Mg2Cd2CaZnS6 (Cm)

Mg2Cd2CaZnS6 was modelled from MgCdZnO3 (Cm; itself made from ZnO by substitution) by replacing 50% of the Zn by Ca in an ordered pattern, then replacing O by S.

Our DFT code relaxed the cell in r2SCAN, with our DFT code's soft PAW datasets, plane waves to 500 eV, Gaussian smearing of 0.02 eV. That geometry also served for the hybrid HSE06@PBE (GPAW). A copy was also relaxed with PBEsol (our DFT code).

Computing times, on virtual CPUs of a shared Intel Xeon (Granite Rapids) server
Method | k-points | One run
r2SCAN (our DFT code) | 6×6×3 | 2.4 min on 1 CPU
PBEsol (our DFT code) | 6×6×3 | 59 s on 1 CPU
r2SCAN+D3(BJ)-ATM (our DFT code) | 6×6×3 | 2.3 min on 1 CPU
HSE06@PBE (GPAW) | 3×3×2 | not given
One run is the wall time to compute the 12-atom cell from scratch, at fixed geometry with those k-points, plus any analysis of its bands, orbitals and charges, which differs between methods.

The formation energy's elemental references include the S8 molecule.

The crystal is monoclinic (Cm). Its primitive cell in fractional coordinates:
a, b, c = 4.092, 7.868, 9.711 Å; α, β, γ = 104.57°, 90°, 105.07°
S 0.2572 0.5144 0.3939
S 0.9872 0.9743 0.3566
S 0.934 0.868 0.7511
S 0.6417 0.2834 0.6654
S 0.5868 0.1735 0.0754
S 0.3356 0.6712 0.0103
Mg 0.1032 0.2064 0.2235
Mg 0.0508 0.1017 0.6123
Ca 0.7233 0.4465 0.9439
Zn 0.4503 0.9006 0.8916
Cd 0.3902 0.7804 0.2787
Cd 0.7791 0.5582 0.5578

Band gap (eV): r2SCAN gives 2.64, HSE06@PBE gives 3.10, PBEsol gives 2.07
Formation energy (eV/atom): r2SCAN gives −1.330, PBEsol gives −1.119
Volume per atom (Å³): r2SCAN gives 24.29, PBEsol gives 23.83
Mean static permittivity: r2SCAN gives 7.7, PBEsol gives 8.1
Bulk modulus (GPa): PBEsol gives 57
Harmonic-mean electron mass (m_e): r2SCAN gives 0.244, PBEsol gives 0.214

In r2SCAN the gap is direct.

At 0 K, r2SCAN finds no imaginary vibration at the zone centre.